KSnP (R3m)

The starting structure is a calculated one from the Alexandria database (agm005630917).

The geometry is from r2SCAN (VASP, 450 eV cutoff) under symmetry constraints. Single-point runs followed with G0W0@PBE (VASP).

Computing times, on virtual CPUs of a shared Intel Xeon server
Method | k-points | One run
r2SCAN (VASP) | 8×8×8 | not given
r2SCAN+D3(BJ) (GPAW) | 8×8×8 | 6.4 min on 2 CPUs
HLE17 (VASP) | 8×8×8 | not given
DD-RSH-CAM (VASP) | 5×5×5 | not given
HSE06 (VASP) | 4×4×4 | not given
G0W0@PBE (VASP) | 4×4×4 | not given
evGW0@PBEsol (VASP) | 4×4×4 | not given
RPA@r2SCAN (VASP) | n/a | not given
One run is the wall time to compute the 3-atom cell from scratch, at fixed geometry with those k-points, plus any analysis of its bands, orbitals and charges, which differs between methods. One run of DD-RSH-CAM (VASP) leaves out the run for its permittivity. Semilocal runs correct the energies, forces and stresses of HSE06 (VASP) for a coarse k-mesh, and a single run's time leaves them out. The RPA's time for a cell covers about twenty starts of its program, on the primitive cell and several k-meshes, which count as one run.

The G0W0@PBE gap is rough, as its basis and k-mesh aren't fully converged. The formation energy's elemental references include orthorhombic P. A mobility here is the drift mobility that phonons alone allow, with no impurities, defects or alloy disorder; a Hall mobility can be 0.6 to 2 times that. It is from the Boltzmann equation at the r2SCAN geometry, with bands fitted to a separate HSE06 run and spin–orbit coupling added. The phonons and couplings are PBEsol's, as the program for them takes no meta-GGA. The phonons are adjusted to match the speeds of sound and zone-centre vibrations of r2SCAN (VASP), and PBEsol's permittivity is lowered by a rule tuned to measured ones. In tests with r2SCAN the mobility was 0.7 to 1.2 times the highest measured one for the purest crystals (Si, Ge, GaAs and InP). Across 33 crystals this ratio was typically 1.3, as it was with PBEsol, and between 0.8 and 5 in four cases out of five. A change of under about 10% can be numerical. For electrons, two kinds of valley lie so close in energy that HSE06's usual error could change the mobility greatly.

The crystal is trigonal (R3m). Its primitive cell in JSON:
{"lattice_angstrom": [[3.994, 0.0, 0.0], [-1.997, -3.4589, 0.0], [0.0, 2.306, -6.4386]], "species": ["P", "K", "Sn"], "fractional": [[0.2168, 0.4337, 0.6505], [0.0005, 0.001, 0.0014], [0.4846, 0.9691, 0.4537]]}

Property | r2SCAN | G0W0@PBE
Band gap (eV) | 1.17 | 1.45
Formation energy (eV/atom) | −0.444 | n/a
Volume per atom (Å³) | 29.65 | n/a
Electron mobility at 300 K (mean over directions), in cm²/(V s) | 154 | n/a

In r2SCAN the gap is indirect; the valence edge is mainly P p and Sn p. The self-consistent evGW0@PBEsol in the program VASP gives a band gap of 1.49 eV. All-electron LDA in the program FLEUR disagrees on the band gap, giving 0.71 eV. Local-orbital LDA in the program SIESTA disagrees on the band gap, giving 0.76 eV.

At 0 K, r2SCAN finds no imaginary vibration at the zone centre. The RPA's numerical error is about 5 meV per atom in a crystal with a clear gap and 15 in one without, or at times three times that, so it doesn't resolve smaller differences. In RPA@r2SCAN (VASP), at the r2SCAN geometry, this crystal's formation energy from the elements is −0.435 eV/atom.